Relaxed structures: MgZn2SeTe2

Shear strain was applied to MgZn2SeTe2 between [100] and [010]. The strain is the decrease of the right angle between them, in hundredths of a radian. Indices refer to the conventional cell of the ordered crystal (Imm2). Only the atoms relaxed in the strained cells.

MgZn2SeTe2 (Imm2), relaxed in r2SCAN+D3(BJ)-ATM+SOC:
{"group": "Imm2", "cell": {"a": 4.285, "b": 12.769, "c": 6.058}, "sites": [["Mg", "2b", 0, 0.5, 0.5292], ["Se", "2a", 0, 0, 0.2638], ["Te", "4d", 0, 0.3306, 0.2402], ["Zn", "4d", 0, 0.1606, 0.4883]]}

MgZn2SeTe2 (Imm2), +2.25% shear strain between [100] and [010], relaxed in r2SCAN:
{"group": "C2", "cell": {"a": 13.44, "b": 6.085, "c": 4.304, "beta": 107.38}, "sites": [["Mg", "2b", 0, 0.0292, 0.5], ["Se", "2a", 0, 0.2642, 0], ["Te", "4c", 0.1695, 0.74, 0.6705], ["Zn", "4c", 0.1607, 0.4883, 0.1618]]}

MgZn2SeTe2 (Imm2), +2.25% shear strain between [100] and [010], relaxed in PBEsol:
{"group": "C2", "cell": {"a": 13.35, "b": 6.053, "c": 4.28, "beta": 107.4}, "sites": [["Mg", "2b", 0, 0.0288, 0.5], ["Se", "2a", 0, 0.2662, 0], ["Te", "4c", 0.1701, 0.739, 0.6715], ["Zn", "4c", 0.1608, 0.4885, 0.1624]]}

MgZn2SeTe2 (Imm2), +2.25% shear strain between [100] and [010], relaxed in r2SCAN+D3(BJ)-ATM+SOC:
{"group": "C2", "cell": {"a": 13.376, "b": 6.057, "c": 4.288, "beta": 107.4}, "sites": [["Mg", "2b", 0, 0.0293, 0.5], ["Se", "2a", 0, 0.2638, 0], ["Te", "4c", 0.1694, 0.7401, 0.6705], ["Zn", "4c", 0.1606, 0.4884, 0.1618]]}

MgZn2SeTe2 (Imm2), +4.5% shear strain between [100] and [010], relaxed in r2SCAN:
{"group": "C2", "cell": {"a": 13.35, "b": 6.085, "c": 4.305, "beta": 106.21}, "sites": [["Mg", "2b", 0, 0.0291, 0.5], ["Se", "2a", 0, 0.2642, 0], ["Te", "4c", 0.1695, 0.74, 0.6715], ["Zn", "4c", 0.1606, 0.4883, 0.1628]]}

MgZn2SeTe2 (Imm2), +4.5% shear strain between [100] and [010], relaxed in PBEsol:
{"group": "C2", "cell": {"a": 13.261, "b": 6.053, "c": 4.28, "beta": 106.23}, "sites": [["Mg", "2b", 0, 0.0288, 0.5], ["Se", "2a", 0, 0.2662, 0], ["Te", "4c", 0.1701, 0.739, 0.6725], ["Zn", "4c", 0.1608, 0.4885, 0.1635]]}

MgZn2SeTe2 (Imm2), +4.5% shear strain between [100] and [010], relaxed in r2SCAN+D3(BJ)-ATM+SOC:
{"group": "C2", "cell": {"a": 13.286, "b": 6.057, "c": 4.289, "beta": 106.23}, "sites": [["Mg", "2b", 0, 0.0293, 0.5], ["Se", "2a", 0, 0.2637, 0], ["Te", "4c", 0.1694, 0.7401, 0.6716], ["Zn", "4c", 0.1606, 0.4884, 0.163]]}

MgZn2SeTe2 (Imm2), +6.75% shear strain between [100] and [010], relaxed in r2SCAN:
{"group": "C2", "cell": {"a": 13.261, "b": 6.085, "c": 4.306, "beta": 105.04}, "sites": [["Mg", "2b", 0, 0.0291, 0.5], ["Se", "2a", 0, 0.2641, 0], ["Te", "4c", 0.1695, 0.74, 0.6725], ["Zn", "4c", 0.1606, 0.4883, 0.1639]]}

MgZn2SeTe2 (Imm2), +6.75% shear strain between [100] and [010], relaxed in PBEsol:
{"group": "C2", "cell": {"a": 13.172, "b": 6.053, "c": 4.282, "beta": 105.06}, "sites": [["Mg", "2b", 0, 0.0288, 0.5], ["Se", "2a", 0, 0.2662, 0], ["Te", "4c", 0.1701, 0.739, 0.6736], ["Zn", "4c", 0.1608, 0.4886, 0.1648]]}

MgZn2SeTe2 (Imm2), +6.75% shear strain between [100] and [010], relaxed in r2SCAN+D3(BJ)-ATM+SOC:
{"group": "C2", "cell": {"a": 13.198, "b": 6.057, "c": 4.29, "beta": 105.06}, "sites": [["Mg", "2b", 0, 0.0293, 0.5], ["Se", "2a", 0, 0.2637, 0], ["Te", "4c", 0.1693, 0.7401, 0.6726], ["Zn", "4c", 0.1606, 0.4884, 0.1642]]}
